Relaxed structures: Y2SnN

In Y2SnN, every Y atom was replaced by La or Lu. Each began in the structure of Y2SnN, and the atoms and the lattice relaxed within its symmetry.

Y2SnN (R-3m), relaxed in BEEF-vdW (VASP):
{"group": "R-3m", "cell": {"a": 3.553, "c": 23.075}, "sites": [["N", "3b", 0, 0, 0.5], ["Sn", "3a", 0, 0, 0], ["Y", "6c", 0, 0, 0.2238]]}

Y2SnN (R-3m), relaxed in LDA (VASP):
{"group": "R-3m", "cell": {"a": 3.47, "c": 22.644}, "sites": [["N", "3b", 0, 0, 0.5], ["Sn", "3a", 0, 0, 0], ["Y", "6c", 0, 0, 0.2239]]}

Y2SnN (R-3m), relaxed in r2SCAN+D3(BJ) (our DFT code):
{"group": "R-3m", "cell": {"a": 3.532, "c": 22.755}, "sites": [["N", "3b", 0, 0, 0.5], ["Sn", "3a", 0, 0, 0], ["Y", "6c", 0, 0, 0.2244]]}

Y2SnN (R-3m), relaxed in rev-vdW-DF2 (CP2K):
{"group": "R-3m", "cell": {"a": 3.545, "c": 23.02}, "sites": [["N", "3b", 0, 0, 0.5], ["Sn", "3a", 0, 0, 0], ["Y", "6c", 0, 0, 0.2236]]}

La2SnN (R-3m), unstable to distortion according to a learned potential, relaxed in PBEsol (our DFT code):
{"group": "R-3m", "cell": {"a": 3.692, "c": 24.767}, "sites": [["La", "6c", 0, 0, 0.2246], ["N", "3b", 0, 0, 0.5], ["Sn", "3a", 0, 0, 0]]}

La2SnN (R-3m), unstable to distortion according to a learned potential, relaxed in BEEF-vdW (VASP):
{"group": "R-3m", "cell": {"a": 3.779, "c": 24.874}, "sites": [["La", "6c", 0, 0, 0.225], ["N", "3b", 0, 0, 0.5], ["Sn", "3a", 0, 0, 0]]}

La2SnN (R-3m), unstable to distortion according to a learned potential, relaxed in LDA (VASP):
{"group": "R-3m", "cell": {"a": 3.657, "c": 24.661}, "sites": [["La", "6c", 0, 0, 0.2246], ["N", "3b", 0, 0, 0.5], ["Sn", "3a", 0, 0, 0]]}

La2SnN (R-3m), unstable to distortion according to a learned potential, relaxed in r2SCAN+D3(BJ) (our DFT code):
{"group": "R-3m", "cell": {"a": 3.756, "c": 24.498}, "sites": [["La", "6c", 0, 0, 0.2256], ["N", "3b", 0, 0, 0.5], ["Sn", "3a", 0, 0, 0]]}

La2SnN (R-3m), unstable to distortion according to a learned potential, relaxed in rev-vdW-DF2 (CP2K):
{"group": "R-3m", "cell": {"a": 3.779, "c": 24.906}, "sites": [["La", "6c", 0, 0, 0.2246], ["N", "3b", 0, 0, 0.5], ["Sn", "3a", 0, 0, 0]]}

Lu2SnN (R-3m), relaxed in PBEsol (our DFT code):
{"group": "R-3m", "cell": {"a": 3.402, "c": 22.164}, "sites": [["Lu", "6c", 0, 0, 0.2234], ["N", "3b", 0, 0, 0.5], ["Sn", "3a", 0, 0, 0]]}

Lu2SnN (R-3m), relaxed in BEEF-vdW (VASP):
{"group": "R-3m", "cell": {"a": 3.467, "c": 22.506}, "sites": [["Lu", "6c", 0, 0, 0.2236], ["N", "3b", 0, 0, 0.5], ["Sn", "3a", 0, 0, 0]]}

Lu2SnN (R-3m), relaxed in LDA (VASP):
{"group": "R-3m", "cell": {"a": 3.374, "c": 21.985}, "sites": [["Lu", "6c", 0, 0, 0.2235], ["N", "3b", 0, 0, 0.5], ["Sn", "3a", 0, 0, 0]]}

Lu2SnN (R-3m), relaxed in r2SCAN+D3(BJ) (our DFT code):
{"group": "R-3m", "cell": {"a": 3.425, "c": 22.094}, "sites": [["Lu", "6c", 0, 0, 0.2239], ["N", "3b", 0, 0, 0.5], ["Sn", "3a", 0, 0, 0]]}

Lu2SnN (R-3m), relaxed in rev-vdW-DF2 (CP2K):
{"group": "R-3m", "cell": {"a": 3.435, "c": 22.336}, "sites": [["Lu", "6c", 0, 0, 0.2234], ["N", "3b", 0, 0, 0.5], ["Sn", "3a", 0, 0, 0]]}

La2SnN (R-3m), held on the lattice of Y2SnN, relaxed in r2SCAN (our DFT code):
{"group": "R-3m", "cell": {"a": 3.549, "c": 22.846}, "sites": [["La", "6c", 0, 0, 0.228], ["N", "3b", 0, 0, 0.5], ["Sn", "3a", 0, 0, 0]]}

La2SnN (R-3m), held on the lattice of Y2SnN, relaxed in PBEsol (our DFT code):
{"group": "R-3m", "cell": {"a": 3.499, "c": 22.832}, "sites": [["La", "6c", 0, 0, 0.2272], ["N", "3b", 0, 0, 0.5], ["Sn", "3a", 0, 0, 0]]}

La2SnN (R-3m), held on the lattice of Y2SnN, relaxed in BEEF-vdW (VASP):
{"group": "R-3m", "cell": {"a": 3.554, "c": 23.075}, "sites": [["La", "6c", 0, 0, 0.2276], ["N", "3b", 0, 0, 0.5], ["Sn", "3a", 0, 0, 0]]}

La2SnN (R-3m), held on the lattice of Y2SnN, relaxed in LDA (VASP):
{"group": "R-3m", "cell": {"a": 3.47, "c": 22.644}, "sites": [["La", "6c", 0, 0, 0.2273], ["N", "3b", 0, 0, 0.5], ["Sn", "3a", 0, 0, 0]]}

La2SnN (R-3m), held on the lattice of Y2SnN, relaxed in r2SCAN+D3(BJ) (our DFT code):
{"group": "R-3m", "cell": {"a": 3.532, "c": 22.757}, "sites": [["La", "6c", 0, 0, 0.2281], ["N", "3b", 0, 0, 0.5], ["Sn", "3a", 0, 0, 0]]}

La2SnN (R-3m), held on the lattice of Y2SnN, relaxed in rev-vdW-DF2 (CP2K):
{"group": "R-3m", "cell": {"a": 3.545, "c": 23.02}, "sites": [["La", "6c", 0, 0, 0.2274], ["N", "3b", 0, 0, 0.5], ["Sn", "3a", 0, 0, 0]]}
